Crystal record: Zn3Y6Al2In (Immm)

Zn3Y6Al2In was built from MgY2Al (Fm-3m) by replacing 33.3% of the Al by In in an ordered pattern, then replacing Mg by Zn.

The DFT code relaxed the cell in r2SCAN, with the DFT code's soft PAW datasets, plane waves to 500 eV, Gaussian smearing of 0.1 eV. A copy was also relaxed with the hybrid HSE06, PBEsol and the machine-learned potential PET-OMat-S.

Computing times, on virtual CPUs of a shared AMD EPYC server
Method | k-points | One run
r2SCAN | 7×7×7 | 1.8 min on 1 CPU
PBEsol | 7×7×7 | 80 s on 1 CPU
r2SCAN (second run) | 7×7×7 | 73 s on 1 CPU
HSE06 | 7×7×7 | 38 s on 16 CPUs
HSE12s | 7×7×7 | 44 s on 16 CPUs
PET-OMat-S | n/a | under 1 s on 1 CPU
One run is the wall time to compute the 12-atom cell from scratch, at fixed geometry with those k-points, plus any analysis of its bands, orbitals and charges, which differs between methods.

HSE06 tends to make a metal's bands too wide and its moments too large, so a GGA is often nearer to measurement. The density of states is a broadened average over interpolated bands, and can be 20% or more from the value at the Fermi level itself.

Orthorhombic, Immm (No. 71), with a = 5.108 Å, b = 7.246 Å, c = 15.336 Å
Zn 2a (0, 0, 0), 4i (0, 0, 0.3325)
In 2d (0, 1/2, 0)
Al 4j (1/2, 0, 0.1671)
Y 4h (1/2, 0.243, 0), 8l (0, 0.246, 0.1692)

Property | Method and value
Formation energy (eV/atom) | r2SCAN gives −0.470, HSE06 gives −0.486, PBEsol gives −0.424, PET-OMat-S gives −0.427
Volume per atom (Å³) | r2SCAN gives 23.65, HSE06 gives 23.79, PBEsol gives 22.86, PET-OMat-S gives 23.76
Bulk modulus (GPa) | PBEsol gives 68, PET-OMat-S gives 60
Density of states within 0.4 eV of E_F (states/eV per atom) | r2SCAN gives 0.56, HSE06 gives 0.46, PBEsol gives 0.64
Shear modulus (GPa) | PBEsol gives 40, PET-OMat-S gives 35
Debye temperature from elasticity (K) | PBEsol gives 316, PET-OMat-S gives 297
Highest phonon at Γ (cm⁻¹) | r2SCAN gives 259, PBEsol gives 260, PET-OMat-S gives 246

It has no band gap in r2SCAN, and the states at the Fermi level are mainly Y d. It has none in HSE06 or HSE12s either.

At 0 K, r2SCAN finds no imaginary vibration at the zone centre.